Relaxed structures: BaS3

A uniaxial stress strained BaS3 along [010]. Positive strain is tensile. The atoms and the rest of the lattice relaxed, so that the only stress is the imposed one.

BaS3 (Aea2), relaxed in OFR2 (VASP):
{"group": "Aea2", "cell": {"a": 6.896, "b": 8.545, "c": 7.401}, "sites": [["Ba", "4a", 0, 0, 0.0031], ["S", "4a", 0, 0, 0.4733], ["S", "8b", 0.13, 0.1653, 0.6412]]}

BaS3 (Aea2), -2.4% uniaxial strain along [010], relaxed in r2SCAN (our DFT code):
{"group": "Aea2", "cell": {"a": 7.124, "b": 8.423, "c": 7.635}, "sites": [["Ba", "4a", 0, 0, 0.9996], ["S", "4a", 0, 0, 0.478], ["S", "8b", 0.1339, 0.1625, 0.6406]]}

BaS3 (Aea2), -2.4% uniaxial strain along [010], relaxed in PBEsol (our DFT code):
{"group": "Aea2", "cell": {"a": 6.911, "b": 8.358, "c": 7.496}, "sites": [["Ba", "4a", 0, 0, 0.9985], ["S", "4a", 0, 0, 0.4761], ["S", "8b", 0.1339, 0.1659, 0.6421]]}

BaS3 (Aea2), -2.4% uniaxial strain along [010], relaxed in LDA (Quantum ESPRESSO):
{"group": "Aea2", "cell": {"a": 6.802, "b": 8.333, "c": 7.307}, "sites": [["Ba", "4a", 0, 0, 0.0018], ["S", "4a", 0, 0, 0.4725], ["S", "8b", 0.1315, 0.1675, 0.6423]]}

BaS3 (Aea2), -2.4% uniaxial strain along [010], relaxed in OFR2 (VASP):
{"group": "Aea2", "cell": {"a": 6.97, "b": 8.344, "c": 7.502}, "sites": [["Ba", "4a", 0, 0, 0.9989], ["S", "4a", 0, 0, 0.4755], ["S", "8b", 0.1347, 0.1652, 0.6422]]}

BaS3 (Aea2), -1.2% uniaxial strain along [010], relaxed in r2SCAN (our DFT code):
{"group": "Aea2", "cell": {"a": 7.085, "b": 8.526, "c": 7.578}, "sites": [["Ba", "4a", 0, 0, 0.0018], ["S", "4a", 0, 0, 0.4768], ["S", "8b", 0.1315, 0.1626, 0.6401]]}

BaS3 (Aea2), -1.2% uniaxial strain along [010], relaxed in PBEsol (our DFT code):
{"group": "Aea2", "cell": {"a": 6.879, "b": 8.46, "c": 7.436}, "sites": [["Ba", "4a", 0, 0, 0.001], ["S", "4a", 0, 0, 0.4747], ["S", "8b", 0.1315, 0.1658, 0.6415]]}

BaS3 (Aea2), -1.2% uniaxial strain along [010], relaxed in LDA (Quantum ESPRESSO):
{"group": "Aea2", "cell": {"a": 6.763, "b": 8.435, "c": 7.261}, "sites": [["Ba", "4a", 0, 0, 0.0037], ["S", "4a", 0, 0, 0.4716], ["S", "8b", 0.1292, 0.1675, 0.6417]]}

BaS3 (Aea2), -1.2% uniaxial strain along [010], relaxed in OFR2 (VASP):
{"group": "Aea2", "cell": {"a": 6.933, "b": 8.447, "c": 7.445}, "sites": [["Ba", "4a", 0, 0, 0.0012], ["S", "4a", 0, 0, 0.4743], ["S", "8b", 0.1323, 0.1653, 0.6417]]}

BaS3 (Aea2), +1.2% uniaxial strain along [010], relaxed in r2SCAN (our DFT code):
{"group": "Aea2", "cell": {"a": 7.004, "b": 8.733, "c": 7.492}, "sites": [["Ba", "4a", 0, 0, 0.0054], ["S", "4a", 0, 0, 0.4751], ["S", "8b", 0.127, 0.1625, 0.6392]]}

BaS3 (Aea2), +1.2% uniaxial strain along [010], relaxed in PBEsol (our DFT code):
{"group": "Aea2", "cell": {"a": 6.805, "b": 8.666, "c": 7.349}, "sites": [["Ba", "4a", 0, 0, 0.0046], ["S", "4a", 0, 0, 0.4731], ["S", "8b", 0.1273, 0.1655, 0.6406]]}

BaS3 (Aea2), +1.2% uniaxial strain along [010], relaxed in LDA (Quantum ESPRESSO):
{"group": "Aea2", "cell": {"a": 6.686, "b": 8.64, "c": 7.191}, "sites": [["Ba", "4a", 0, 0, 0.0068], ["S", "4a", 0, 0, 0.4706], ["S", "8b", 0.1248, 0.1673, 0.6407]]}

BaS3 (Aea2), +1.2% uniaxial strain along [010], relaxed in OFR2 (VASP):
{"group": "Aea2", "cell": {"a": 6.856, "b": 8.652, "c": 7.362}, "sites": [["Ba", "4a", 0, 0, 0.0047], ["S", "4a", 0, 0, 0.4726], ["S", "8b", 0.1278, 0.1651, 0.6407]]}

BaS3 (Aea2), +2.4% uniaxial strain along [010], relaxed in r2SCAN (our DFT code):
{"group": "Aea2", "cell": {"a": 6.964, "b": 8.837, "c": 7.461}, "sites": [["Ba", "4a", 0, 0, 0.0067], ["S", "4a", 0, 0, 0.4745], ["S", "8b", 0.1251, 0.1623, 0.6388]]}

BaS3 (Aea2), +2.4% uniaxial strain along [010], relaxed in PBEsol (our DFT code):
{"group": "Aea2", "cell": {"a": 6.769, "b": 8.769, "c": 7.315}, "sites": [["Ba", "4a", 0, 0, 0.006], ["S", "4a", 0, 0, 0.4726], ["S", "8b", 0.1254, 0.1652, 0.6401]]}

BaS3 (Aea2), +2.4% uniaxial strain along [010], relaxed in LDA (Quantum ESPRESSO):
{"group": "Aea2", "cell": {"a": 6.65, "b": 8.743, "c": 7.164}, "sites": [["Ba", "4a", 0, 0, 0.0079], ["S", "4a", 0, 0, 0.4704], ["S", "8b", 0.1228, 0.1671, 0.6403]]}

BaS3 (Aea2), +2.4% uniaxial strain along [010], relaxed in OFR2 (VASP):
{"group": "Aea2", "cell": {"a": 6.818, "b": 8.755, "c": 7.331}, "sites": [["Ba", "4a", 0, 0, 0.006], ["S", "4a", 0, 0, 0.4722], ["S", "8b", 0.1259, 0.1649, 0.6403]]}

BaS3 (Aea2), +2.4% uniaxial strain along [010], other dimensions held, relaxed in r2SCAN (our DFT code):
{"group": "Aea2", "cell": {"a": 7.043, "b": 8.837, "c": 7.532}, "sites": [["Ba", "4a", 0, 0, 0.0062], ["S", "4a", 0, 0, 0.4756], ["S", "8b", 0.1263, 0.1611, 0.6385]]}

BaS3 (Aea2), +2.4% uniaxial strain along [010], other dimensions held, relaxed in PBEsol (our DFT code):
{"group": "Aea2", "cell": {"a": 6.841, "b": 8.769, "c": 7.388}, "sites": [["Ba", "4a", 0, 0, 0.0053], ["S", "4a", 0, 0, 0.4736], ["S", "8b", 0.1265, 0.1641, 0.6399]]}

BaS3 (Aea2), +2.4% uniaxial strain along [010], other dimensions held, relaxed in LDA (Quantum ESPRESSO):
{"group": "Aea2", "cell": {"a": 6.724, "b": 8.743, "c": 7.223}, "sites": [["Ba", "4a", 0, 0, 0.0077], ["S", "4a", 0, 0, 0.4711], ["S", "8b", 0.1238, 0.166, 0.64]]}

BaS3 (Aea2), +2.4% uniaxial strain along [010], other dimensions held, relaxed in OFR2 (VASP):
{"group": "Aea2", "cell": {"a": 6.894, "b": 8.755, "c": 7.4}, "sites": [["Ba", "4a", 0, 0, 0.0055], ["S", "4a", 0, 0, 0.4731], ["S", "8b", 0.127, 0.1637, 0.6401]]}
